Na5CuSbAs (R3m)

This crystal was built from Cs5CuSb2 (R-3m) by replacing 50% of the Sb by As in an ordered pattern, then replacing Cs by Na.

Method
Our DFT code relaxed the cell in HSE06, with our DFT code's soft PAW datasets, plane waves to 420 eV, Gaussian smearing of 0.02 eV, and energies, forces and stresses corrected to twice the k-points along each axis by r2SCAN's change. A copy was also relaxed with r2SCAN (our DFT code) and r2SCAN+D3(BJ)+SOC (our DFT code).

Computing times, on virtual CPUs of a shared AMD EPYC server
Method | k-points | One run
HSE06 (our DFT code) | 3×3×3 | 68 s on 1 CPU
r2SCAN (our DFT code) | 6×6×6 | 84 s on 1 CPU
mBJ (VASP) | 6×6×6 | not given
r2SCAN+D3(BJ)+SOC (our DFT code) | 6×6×6 | 52 s on 2 CPUs
ωB97X (VASP) | 4×4×4 | not given
One run is the wall time to compute the 8-atom cell from scratch, at fixed geometry with those k-points, plus any analysis of its bands, orbitals and charges, which differs between methods. Semilocal runs correct the energies, forces and stresses of HSE06 (our DFT code) for a coarse k-mesh, and a single run's time leaves them out.

The HSE06 k-mesh is coarse, which can put its gap about 0.05 eV off.

Structure
Trigonal, R3m (No. 160, hexagonal axes), with a = 5.170 Å, c = 25.690 Å
Cu 3a (0, 0, 0.4943)
As 3a (0, 0, 0.4053)
Sb 3a (0, 0, 0.5913)
Na 3a (0, 0, 0.0006), 3a (0, 0, 0.1251), 3a (0, 0, 0.8749), 3a (0, 0, 0.2866), 3a (0, 0, 0.7218)

Stability
At 0 K, HSE06 finds no imaginary vibration at the zone centre.

Properties
Property | HSE06 | r2SCAN | r2SCAN+D3(BJ)+SOC
Band gap (eV) | 0.93 | 0.80 | 0.64
Formation energy (eV/atom) | −0.428 | −0.461 | −0.465
Volume per atom (Å³) | 24.78 | 24.43 | 23.61
Harmonic-mean electron mass (m_e) | n/a | 0.540 | 0.538
Harmonic-mean hole mass (m_e) | n/a | 0.52 | 0.48

In HSE06 the gap is indirect. ωB97X typically makes a semiconductor's gap 4.2 eV too wide. The hybrid ωB97X in the program VASP disagrees on the band gap, giving 4.87 eV. PBEsol in our DFT code disagrees on the harmonic-mean electron mass, giving 0.145 m_e.